Relaxed structures: PbTiO3

In PbTiO3, every Pb atom was replaced by Ge, Sr or Ba. Each began in the structure of PbTiO3, and the atoms and the lattice relaxed within its symmetry.

BaTiO3 (Amm2), held on the lattice of PbTiO3, relaxed in PBE (ABINIT):
{"group": "Amm2", "cell": {"a": 3.909, "b": 5.69, "c": 5.846}, "sites": [["Ba", "2a", 0, 0, 0.0101], ["O", "2a", 0, 0, 0.5342], ["O", "4e", 0.5, 0.2433, 0.284], ["Ti", "2b", 0.5, 0, 0.4947]]}
